Computed properties of InGa4 (P4/nbm)

The starting structure is that of PtPb4 (P4/nbm), with Pt replaced by In and Pb replaced by Ga.

Method
We optimised the atoms and lattice with plane-wave PBEsol in GPAW, keeping the symmetry.

Computing times, on virtual CPUs of a shared server
Method | k-points | One run
PBEsol (GPAW) | 6×6×5 | 2.3 min on 2 CPUs
One run is the wall time to compute the 10-atom cell from scratch, at fixed geometry with those k-points, plus any analysis of its bands, orbitals and charges, which differs between methods.

The density of states is a broadened average over interpolated bands, and can be 20% or more from the value at the Fermi level itself.

Properties
Method | Formation energy (eV/atom) | Volume per atom (Å³) | Density of states at E_F (states/eV per atom) | Highest phonon at Γ (cm⁻¹)
PBEsol | 0.042 | 20.31 | 0.39 | 179

It has no band gap in PBEsol, and the states at the Fermi level are mainly Ga p and Ga s. The machine-learned potential PET-OMat-S has no result, as it relaxes the parent to another structure.

Stability
At 0 K, PBEsol finds a vibration that is very soft or unstable. In PBEsol it is unstable against its elements.

Structure
The crystal is tetragonal (P4/nbm). Its primitive cell in fractional coordinates:
a, b, c = 5.678, 5.678, 6.298 Å; α, β, γ = 90°, 90°, 90°
Ga 0.6714 0.8286 0.3139
Ga 0.8286 0.3286 0.3139
Ga 0.1714 0.3286 0.6861
Ga 0.8286 0.6714 0.6861
Ga 0.6714 0.1714 0.6861
Ga 0.3286 0.8286 0.6861
Ga 0.3286 0.1714 0.3139
Ga 0.1714 0.6714 0.3139
In 0.5 0.5 0
In 0 0 0